Crystal record: Tb3MnNi3 (P21/m)

The starting structure is that of La3Ni3Zn (Cmcm), with La replaced by Tb, and Zn replaced by Mn.

Method
VASP relaxed the atoms and the lattice in PBE, with PBE PAW potentials (Mn_pv, Ni_pv, Tb_3), a 520 eV cutoff, Gaussian smearing of 0.1 eV and 5×4×2 k-points along the computed cell's own vectors. The spins are collinear and spin–orbit coupling is left out, so no moment has an orbital part. An atom's moment is the part within a sphere round it, so the atoms' moments needn't add up to the cell's. In a test, such moments on V to Ni lay typically 0.2 to 0.4 μB from measured ordered moments. In a test, a search of spin orders like the one below ended with antiparallel spins for three in four known antiferromagnets, and with parallel ones for seven in eight ferromagnets.

Computing times, on virtual CPUs of a shared server
Method | k-points | Work | Runs | Total CPU time
PBE (VASP) | 5×4×2 | 1 cell of 28 atoms, relaxed | 11 | 26 h
A total includes any relaxation, mostly from another method's geometry, and further runs for band edges, spin states, other properties or references, whose cells and meshes can differ.

The relaxed crystal lies within 0.1 Å of the higher symmetry Cmcm. In a test of crystals so near a higher symmetry, about one in twenty had stopped over 1 meV per atom short of its minimum. The 4f electrons of Tb are frozen in the core, as in Tb³⁺, so no computed moment includes theirs. By Hund's rules the free ion has 9 μB, from spin and orbit together, and a crystal's field can lower that. The PBE formation energy is against the pure elements, each relaxed by the same method, and has no fitted corrections. In a test on known compounds, such values lay typically 0.05 eV per atom from measured enthalpies, and over 0.18 in one case of ten. It doesn't show whether the crystal is stable against other compounds.

Structure
The crystal is monoclinic (P21/m). Its 28-atom cell in JSON:
{"lattice_angstrom": [[2.0541, -4.996, 0.0], [6.1071, 4.9734, 0.0], [0.0, 0.0, 13.0978]], "species": ["Mn", "Mn", "Mn", "Mn", "Ni", "Ni", "Ni", "Ni", "Ni", "Ni", "Ni", "Ni", "Ni", "Ni", "Ni", "Ni", "Tb", "Tb", "Tb", "Tb", "Tb", "Tb", "Tb", "Tb", "Tb", "Tb", "Tb", "Tb"], "fractional": [[0.0, 0.0, 0.0], [0.0, 0.0, 0.5], [0.5, 0.5, 0.0], [0.5, 0.5, 0.5], [0.5616, 0.1445, 0.75], [0.9384, 0.3555, 0.25], [0.1398, 0.2871, 0.4125], [0.3602, 0.2129, 0.5875], [0.3602, 0.2129, 0.9125], [0.1398, 0.2871, 0.0875], [0.0616, 0.6445, 0.75], [0.4384, 0.8555, 0.25], [0.6398, 0.7871, 0.4125], [0.8602, 0.7129, 0.5875], [0.8602, 0.7129, 0.9125], [0.6398, 0.7871, 0.0875], [0.932, 0.3557, 0.8955], [0.568, 0.1443, 0.1045], [0.9941, 0.0034, 0.25], [0.5059, 0.4966, 0.75], [0.568, 0.1443, 0.3955], [0.932, 0.3557, 0.6045], [0.432, 0.8557, 0.8955], [0.068, 0.6443, 0.1045], [0.4941, 0.5034, 0.25], [0.0059, 0.9966, 0.75], [0.068, 0.6443, 0.3955], [0.432, 0.8557, 0.6045]]}

Spin moments in μB, without the 4f electrons of Tb, in the same order of atoms:
PBE: 3.29 −3.29 −3.29 3.29 0.00 0.00 0.00 0.00 0.00 0.00 0.00 0.00 0.00 0.00 0.00 0.00 0.06 −0.06 0.00 0.00 0.06 −0.06 −0.06 0.06 0.00 0.00 −0.06 0.06

Results
Property | Method and value
Net spin moment of the 28-atom cell, without the 4f electrons of Tb | PBE gives 0.00 μB
Formation energy | PBE gives −0.326 eV/atom
Volume | PBE gives 19.05 Å³ per atom

In PBE the state given has antiparallel spins that cancel, and no gap or one of under 0.1 eV. Its spins started with sizes of 4 μB on Mn. The cell was doubled to hold this order. The crystal was first relaxed from a start with parallel spins, and two other patterns of signs were then tried at that geometry. The lower lay 55 meV per atom of Mn below the first state, so it was relaxed in its turn and is the one given. The first had parallel spins, with a net moment of 14.13 μB for this cell. An order that wasn't tried may lie lower. The relaxation kept the symmetry of the atoms and their starting spins. Any distortions of under 0.02 Å were then averaged out. The crystal started in the space group Cmcm and ended in P21/m. That change may belong to this one state at 0 K, and need not be seen in a sample.